MnCoRu4Sb2 (P4/mmm)

MnCoRu4Sb2 was derived from MnRu2Sb (P4/mmm) by making a 1 + 1 superlattice of Mn and Co (001) planes (on the ordered crystal's own axes).

Structure relaxed by PBEsol in the program VASP. Also run on that structure: r2SCAN (VASP). Relaxed separately: the machine-learned potential PET-OMat-S.

Computing times, on virtual CPUs of a shared AMD EPYC server
Method | k-points | One run
PBEsol (VASP) | 9×9×6 | 2.4 min on 6 CPUs
r2SCAN (VASP) | 9×9×6 | 8.2 min on 8 CPUs
v2-sregTM (VASP) | 9×9×6 | 6.8 min on 8 CPUs
PET-OMat-S | n/a | under 1 s on 1 CPU
One run is the wall time to compute the 8-atom cell from scratch, at fixed geometry with those k-points, plus any analysis of its bands, orbitals and charges, which differs between methods.

The formation energy's elemental references include antiferromagnetic fcc Mn. The density of states is a broadened average over interpolated bands, and can be 20% or more from the value at the Fermi level itself. The spins were started parallel, and another order may lie lower.

Property | PBEsol | PET-OMat-S | r2SCAN
Formation energy (eV/atom) | 0.124 | 0.105 | n/a
Spin moment per atom (μB) | 0.73 | n/a | 0.75
Volume per atom (Å³) | 14.46 | 15.03 | n/a
Bulk modulus (GPa) | n/a | 177 | n/a
Density of states within 0.4 eV of E_F (states/eV per atom) | 1.00 | n/a | 0.55

It has no band gap in PBEsol, and the states at the Fermi level are mainly Ru d and Co d. The hybrid HSE06 in the program VASP has no result, as it failed a test of convergence. PBEsol+DMFT in the program w2dynamics has no result, as its Monte Carlo chains stayed in different states.

At 0 K, PET-OMat-S finds no imaginary vibration in a supercell of 64 atoms. In PBEsol it is unstable against its elements.

data_MnCoRu4Sb2
_symmetry_space_group_name_H-M 'P4/mmm'
_symmetry_Int_Tables_number 123
_cell_length_a 4.286
_cell_length_b 4.286
_cell_length_c 6.296
_cell_angle_alpha 90
_cell_angle_beta 90
_cell_angle_gamma 90
loop_
_atom_site_label
_atom_site_fract_x
_atom_site_fract_y
_atom_site_fract_z
Co1 0 0 0
Mn1 0 0 0.5
Ru1 0 0.5 0.2474
Sb1 0.5 0.5 0
Sb2 0.5 0.5 0.5